Relaxed structures: In3Ga2P4As

In In3Ga2P4As, one In atom in 9 (next to 2 As and 2 P) was replaced by Zn, Cd or Sn. All runs used one cell of 30 atoms, in which the atoms and the lattice relaxed.

Zn substituting for In (next to 2 As and 2 P) in In3Ga2P4As (I-4m2), 1 in 9, relaxed in r2SCAN:
30
Lattice="-4.0161 4.0256 0 -8.024 -4.0174 0 2.0081 -2.0128 14.566" pbc="T T T"
In -8.025 0.008 0.022
In -4.016 0 0.022
In 0 0 0.019
P -10.03 0.003 1.56
P -6.02 0.004 1.568
P -2.01 0.005 1.56
Ga -6.046 -2.013 2.869
Ga -5.995 2.021 2.869
Ga -2.008 2.013 2.883
P -4.012 -2.009 4.148
P -8.032 -2.098 4.195
P -4.009 2.106 4.195
Zn 0 0 5.559
In -8.075 -0.034 5.658
In -3.965 0.042 5.658
As -6.174 -4.021 7.191
As -1.85 0.004 7.191
As -6.02 0.004 7.28
In -2.008 2.013 8.842
In -6.026 -2.05 8.879
In -1.998 -1.967 8.879
P -8.036 -2.002 10.427
P -4.012 -2.009 10.424
P 0.012 -2.016 10.427
Ga -4.007 -4.02 11.735
Ga -4.017 0.003 11.735
Ga 0 0 11.733
P -6.015 -4.015 13.037
P -6.02 0.004 13.038
P -2.009 -0.003 13.037

Zn substituting for In (next to 2 As and 2 P) in In3Ga2P4As (I-4m2), 1 in 9, relaxed in PBEsol (doubtful: it relaxed to a cell whose proportions differ from the given one's by over 8%):
30
Lattice="-4.001 4.0099 0 -7.9946 -4.0025 0 2.0005 -2.005 14.5039" pbc="T T T"
In -7.996 0.008 0.022
In -4 0 0.022
In 0 0 0.019
P -9.994 0.003 1.554
P -5.998 0.004 1.561
P -2.002 0.005 1.554
Ga -6.024 -2.004 2.858
Ga -5.972 2.011 2.858
Ga -2.001 2.005 2.871
P -3.997 -2.001 4.133
P -8.003 -2.091 4.181
P -3.993 2.099 4.181
Zn 0 0 5.525
In -8.048 -0.032 5.638
In -3.948 0.04 5.638
As -6.165 -4.006 7.154
As -5.998 0.004 7.249
As -1.829 0.004 7.154
In -6.003 -2.046 8.842
In -1.991 -1.957 8.842
In -2.001 2.005 8.803
P -8.008 -1.994 10.381
P -3.997 -2.001 10.379
P 0.013 -2.008 10.381
Ga -3.992 -4.005 11.685
Ga -4.002 0.003 11.685
Ga 0 0 11.682
P -5.993 -3.999 12.983
P -5.998 0.004 12.985
P -2.001 -0.003 12.983

Zn substituting for In (next to 2 As and 2 P) in In3Ga2P4As (I-4m2), 1 in 9, relaxed in r2SCAN+rVV10:
30
Lattice="-4.0015 4.0108 0 -7.9943 -4.0021 0 2.0008 -2.0054 14.5211" pbc="T T T"
In -7.995 0.009 0.022
In -4.001 0 0.022
In 0 0 0.019
P -9.993 0.003 1.557
P -5.998 0.004 1.565
P -2.003 0.005 1.557
Ga -6.023 -2.005 2.861
Ga -5.973 2.014 2.861
Ga -2.001 2.005 2.875
P -3.997 -2.001 4.136
P -8.002 -2.091 4.183
P -3.994 2.099 4.183
Zn 0 0 5.541
In -8.046 -0.033 5.643
In -3.95 0.042 5.643
As -6.155 -4.006 7.166
As -1.839 0.004 7.166
As -5.998 0.004 7.258
In -2.001 2.005 8.812
In -6.003 -2.044 8.851
In -1.991 -1.958 8.851
P -8.007 -1.994 10.394
P -3.997 -2.001 10.392
P 0.013 -2.008 10.394
Ga -3.992 -4.005 11.698
Ga -4.002 0.003 11.698
Ga 0 0 11.696
P -5.993 -3.999 12.996
P -5.998 0.004 12.997
P -2.002 -0.003 12.996

Cd substituting for In (next to 2 As and 2 P) in In3Ga2P4As (I-4m2), 1 in 9, relaxed in r2SCAN:
30
Lattice="-4.0246 4.0504 0 -8.0411 -4.0424 0 2.0123 -2.0252 14.6758" pbc="T T T"
In -8.052 0.004 0.002
In -4.014 0.004 0.002
In 0 0 0
P -10.061 0.017 1.546
P -6.033 0.004 1.53
P -2.005 -0.009 1.546
Ga -6.047 -2.004 2.847
Ga -6.019 2.012 2.847
Ga -2.012 2.025 2.838
P -8.051 -2.01 4.134
P -4.014 2.018 4.134
P -4.021 -2.021 4.157
Cd 0 0 5.626
In -8.082 -0.012 5.687
In -3.983 0.02 5.687
As -6.033 0.004 7.336
As -6.071 -4.049 7.359
As -1.97 0.007 7.359
In -6.024 -2.029 8.979
In -2.017 -2.013 8.979
In -2.012 2.025 8.988
P -8.037 -2.017 10.536
P -4.021 -2.021 10.542
P -0.004 -2.026 10.536
Ga -4.02 -4.046 11.839
Ga -4.021 0.004 11.839
Ga 0 0 11.833
P -6.034 -4.045 13.137
P -6.033 0.004 13.14
P -2.007 0.002 13.137

Cd substituting for In (next to 2 As and 2 P) in In3Ga2P4As (I-4m2), 1 in 9, relaxed in PBEsol (doubtful: it relaxed to a cell whose proportions differ from the given one's by over 8%):
30
Lattice="-4.0079 4.0338 0 -8.0091 -4.0271 0 2.004 -2.0169 14.6134" pbc="T T T"
In -8.02 0.003 0.003
In -3.997 0.004 0.003
In 0 0 0.001
P -10.021 0.016 1.541
P -6.008 0.003 1.524
P -1.996 -0.009 1.541
Ga -6.022 -1.996 2.836
Ga -5.995 2.002 2.836
Ga -2.004 2.017 2.826
P -8.019 -2.006 4.122
P -4.005 -2.014 4.142
P -3.998 2.012 4.122
Cd 0 0 5.588
In -8.053 -0.012 5.666
In -3.964 0.018 5.666
As -6.065 -4.034 7.319
As -6.008 0.003 7.305
As -1.944 0.007 7.319
In -6 -2.023 8.941
In -2.009 -2.004 8.941
In -2.004 2.017 8.948
P -8.005 -2.009 10.491
P -4.005 -2.014 10.496
P -0.004 -2.018 10.491
Ga -4.004 -4.03 11.79
Ga -4.005 0.003 11.79
Ga 0 0 11.782
P -6.01 -4.029 13.084
P -6.008 0.003 13.087
P -1.999 0.002 13.084

Cd substituting for In (next to 2 As and 2 P) in In3Ga2P4As (I-4m2), 1 in 9, relaxed in r2SCAN+rVV10:
30
Lattice="-4.0094 4.0346 0 -8.0098 -4.0258 0 2.0047 -2.0173 14.6337" pbc="T T T"
In -8.021 0.005 0.002
In -3.998 0.004 0.002
In 0 0 0
P -10.022 0.018 1.543
P -6.01 0.004 1.527
P -1.997 -0.009 1.543
Ga -6.023 -1.995 2.84
Ga -5.997 2.004 2.84
Ga -2.005 2.017 2.829
P -8.02 -2.001 4.122
P -4.005 -2.013 4.146
P -3.999 2.01 4.122
Cd 0 0 5.607
In -8.053 -0.012 5.673
In -3.966 0.021 5.673
As -6.052 -4.033 7.336
As -6.01 0.004 7.314
As -1.958 0.007 7.336
In -6.001 -2.02 8.952
In -2.009 -2.006 8.952
In -2.005 2.017 8.962
P -8.006 -2.008 10.506
P -4.005 -2.013 10.512
P -0.004 -2.018 10.506
Ga -4.004 -4.03 11.805
Ga -4.006 0.004 11.805
Ga 0 0 11.798
P -6.011 -4.028 13.099
P -6.01 0.004 13.101
P -1.999 0.002 13.099

Sn substituting for In (next to 2 As and 2 P) in In3Ga2P4As (I-4m2), 1 in 9, relaxed in r2SCAN:
30
Lattice="-4.0779 4.0726 0 -8.156 -4.0727 0 2.039 -2.0363 14.5704" pbc="T T T"
P -10.193 0.002 1.524
P -6.117 0 1.526
P -2.041 -0.002 1.524
Ga -6.1 -2.038 2.803
Ga -6.134 2.038 2.803
Ga -2.039 2.036 2.795
P -8.152 -2.026 4.097
P -4.078 -2.036 4.114
P -4.082 2.026 4.097
In -8.143 0.005 5.652
In -4.091 -0.005 5.652
Sn 0 0 5.668
As -6.091 -4.074 7.303
As -6.117 0 7.288
As -2.065 0.002 7.303
In -2.042 -2.051 8.935
In -6.114 -2.022 8.935
In -2.039 2.036 8.951
P -8.151 -2.037 10.459
P -4.078 -2.036 10.46
P -0.005 -2.036 10.459
Ga -4.079 -4.073 11.754
Ga -4.077 0 11.754
Ga 0 0 11.756
P -6.117 -4.075 13.037
P -6.117 0 13.037
P -2.039 0.003 13.037
In -6.115 -2.039 14.561
In -2.041 -2.034 14.561
In -2.039 2.036 14.565

Sn substituting for In (next to 2 As and 2 P) in In3Ga2P4As (I-4m2), 1 in 9, relaxed in PBEsol (doubtful: it relaxed to a cell whose proportions differ from the given one's by over 8%):
30
Lattice="-4.0669 4.0591 0 -8.1322 -4.0575 0 2.0335 -2.0295 14.4913" pbc="T T T"
P -10.162 0.001 1.514
P -6.1 0.001 1.522
P -2.037 0 1.514
Ga -6.081 -2.034 2.787
Ga -6.118 2.035 2.787
Ga -2.033 2.03 2.783
P -8.127 -2.023 4.076
P -4.066 -2.029 4.088
P -4.072 2.025 4.076
In -8.116 0.006 5.614
In -4.084 -0.004 5.614
Sn 0 0 5.639
As -6.07 -4.058 7.259
As -6.1 0.001 7.25
As -2.062 0.001 7.259
In -6.1 -2.015 8.89
In -2.032 -2.043 8.89
In -2.033 2.03 8.903
P -8.129 -2.029 10.404
P -4.066 -2.029 10.402
P -0.003 -2.029 10.404
Ga -4.066 -4.057 11.691
Ga -4.066 0 11.691
Ga 0 0 11.695
P -6.097 -4.059 12.967
P -6.1 0.001 12.966
P -2.035 0.002 12.967
In -6.095 -2.03 14.484
In -2.037 -2.027 14.484
In -2.033 2.03 14.486

Sn substituting for In (next to 2 As and 2 P) in In3Ga2P4As (I-4m2), 1 in 9, relaxed in r2SCAN+rVV10:
30
Lattice="-4.0634 4.0577 0 -8.1252 -4.0562 0 2.0317 -2.0289 14.5202" pbc="T T T"
P -10.155 0.003 1.52
P -6.094 0.001 1.523
P -2.033 -0.002 1.52
Ga -6.077 -2.03 2.794
Ga -6.112 2.031 2.794
Ga -2.032 2.029 2.786
P -8.122 -2.018 4.081
P -4.063 -2.028 4.099
P -4.067 2.019 4.081
In -8.113 0.005 5.632
In -4.075 -0.004 5.632
Sn 0 0 5.649
As -6.068 -4.058 7.278
As -6.094 0.001 7.262
As -2.057 0.002 7.278
In -6.092 -2.013 8.904
In -2.034 -2.043 8.904
In -2.032 2.029 8.92
P -8.12 -2.029 10.424
P -4.063 -2.028 10.425
P -0.005 -2.028 10.424
Ga -4.063 -4.057 11.714
Ga -4.062 0.001 11.714
Ga 0 0 11.716
P -6.093 -4.059 12.991
P -6.094 0.001 12.991
P -2.032 0.003 12.991
In -6.092 -2.031 14.511
In -2.034 -2.026 14.511
In -2.032 2.029 14.515
